InAl5N4P2 (P3m1)

InAl5N4P2 was derived from GaAl5N4P2 (P3m1; itself made from AlN by substitution) by replacing Ga by In.

How was it computed?
VASP relaxed the cell in r2SCAN, with PBE PAW potentials (N, Al, P, In_d), a 520 eV cutoff, Gaussian smearing of 0.1 eV. A copy was also relaxed with PBEsol (Quantum ESPRESSO) and the machine-learned potential PET-MAD-S 1.6.

Computing times, on virtual CPUs of a shared Intel Xeon server
Method | k-points | One run
r2SCAN (VASP) | 11×11×2 | not given
PBEsol (Quantum ESPRESSO) | 11×11×2 | 3.8 min on 8 CPUs
MS1 (VASP) | 11×11×2 | not given
r2SCAN+D4 (VASP) | 11×11×2 | not given
PET-MAD-S 1.6 | n/a | under 1 s on 1 CPU
One run is the wall time to compute the 12-atom cell from scratch, at fixed geometry with those k-points, plus any analysis of its bands, orbitals and charges, which differs between methods.

An atom moved by 0.9 Å as the cell relaxed, so its bonds may not be those that it was built with. A machine-learned potential finds that this structure, once disturbed, distorts and gains at least 94 meV per atom. The formation energy's elemental references include orthorhombic P. The density of states is a broadened average over interpolated bands, and can be 20% or more from the value at the Fermi level itself.

Where are the atoms?
The crystal is trigonal (P3m1). Its primitive cell in extended XYZ format, in Å:
12
Lattice="3.1639 0 0 -1.5819 2.74 0 0 0 19.2363" pbc="T T T"
N 1.582 0.913 2.676
N 0 0 11.213
N 1.582 0.913 8.719
N 0 0 0.297
Al 0 0 3.039
Al 1.582 0.913 6.86
Al 0 0 9.361
Al 1.582 0.913 11.87
Al 1.582 0.913 0.694
P 0 0 5.555
P 1.582 0.913 14.233
In 0 0 17.048

What does the calculation predict?
Formation energy (eV/atom): r2SCAN gives −0.915, PBEsol gives −0.795, PET-MAD-S 1.6 gives −0.892
Volume per atom (Å³): r2SCAN gives 13.90, PBEsol gives 13.83, PET-MAD-S 1.6 gives 13.88
Density of states within 0.4 eV of E_F (states/eV per atom): r2SCAN gives 0.11, PBEsol gives 0.12

It has no band gap in r2SCAN.

What is known of its stability?
At 0 K, PET-MAD-S 1.6 finds it unstable against strain.